Crystal record: Mg2Sc2Hf (I4/mmm)

This crystal was built from Mg2Sc2Zr (I4/mmm) by replacing Zr by Ti, then replacing Ti by Hf.

We optimised the atoms and lattice with plane-wave r2SCAN in VASP, keeping the symmetry. We then ran revTPSS (VASP) on the result. For comparison we relaxed it with PBEsol (VASP) and the machine-learned potential PET-MAD-S 1.6.

Computing times, on virtual CPUs of a shared Intel Xeon server
Method | k-points | One run
r2SCAN (VASP) | 13×13×13 | 3.5 min on 2 CPUs
PBEsol (VASP) | 13×13×13 | 3.3 min on 1 CPU
revTPSS (VASP) | 13×13×13 | 8 min on 1 CPU
OFR2 (VASP) | 13×13×13 | 3.4 min on 1 CPU
PET-MAD-S 1.6 | n/a | under 1 s on 1 CPU
One run is the wall time to compute the 5-atom cell from scratch, at fixed geometry with those k-points, plus any analysis of its bands, orbitals and charges, which differs between methods.

The density of states is a broadened average over interpolated bands, and can be 20% or more from the value at the Fermi level itself.

The crystal is tetragonal (I4/mmm). Its primitive cell in extended XYZ format, in Å:
5
Lattice="0 2.2863 2.2863 0 2.2863 -2.2863 -11.0565 -2.2863 0" pbc="T T T"
Mg -6.572 2.286 0
Mg -4.485 0 0
Sc -2.18 2.286 0
Sc -8.876 0 0
Hf 0 0 0

At 0 K, PET-MAD-S 1.6 finds no imaginary vibration in a supercell of 80 atoms.

Method | Formation energy (eV/atom) | Volume per atom (Å³) | Bulk modulus (GPa) | Density of states at E_F (states/eV per atom)
r2SCAN | −0.045 | 23.12 | n/a | 0.74
PBEsol | −0.045 | 22.48 | n/a | 0.88
PET-MAD-S 1.6 | −0.011 | 23.44 | 51 | n/a
revTPSS | n/a | n/a | n/a | 0.84

It has no band gap in r2SCAN, and the states at the Fermi level are mainly Sc d and Hf d.